Crystal record: BaSr2Zr3O9 (Cmmm)

BaSr2Zr3O9 was built from BaSr2Ti3O9 (Cmmm; itself made from SrTiO3 by substitution) by replacing Ti by Zr.

PBE: plane-wave DFT (VASP), gave the structure
MACE-MPA-0: machine-learned potential, relaxed for itself

Computing times, on virtual CPUs of a shared server
Method | k-points | One run
PBE (VASP) | 5×5×6 | 3.2 min on 4 CPUs
MACE-MPA-0 | n/a | under 1 s on 1 CPU
One run is the wall time to compute the 15-atom cell from scratch, at fixed geometry with those k-points, plus any analysis of its bands, orbitals and charges, which differs between methods.

A machine-learned potential finds that this structure, once disturbed, distorts and gains at least 13 meV per atom.

Method | Band gap (eV) | Formation energy (eV/atom) | Volume per atom (Å³) | Harmonic-mean electron mass (m_e)
PBE | 3.23 | −3.280 | 14.77 | 0.510
MACE-MPA-0 | n/a | −3.361 | 14.99 | n/a

In PBE the gap is indirect; the valence edge is mainly O p; the conduction edge is mainly Zr d.

At 0 K, MACE-MPA-0 finds it unstable, with imaginary vibration at the zone centre (down to 107i cm⁻¹).

{"space_group": "Cmmm (No. 65)", "abc_angstrom": [5.937, 17.787, 4.195], "angles": [90, 90, 90], "sites": [["O", "8q", 0.2524, 0.0846, 0.5], ["O", "2b", 0, 0.5, 0], ["O", "4i", 0, 0.1707, 0], ["O", "4f", 0.25, 0.25, 0.5], ["Zr", "2c", 0, 0.5, 0.5], ["Zr", "4j", 0, 0.1676, 0.5], ["Sr", "4i", 0, 0.3316, 0], ["Ba", "2a", 0, 0, 0]]}

Zr has 6 O at 2.09 to 2.10 Å.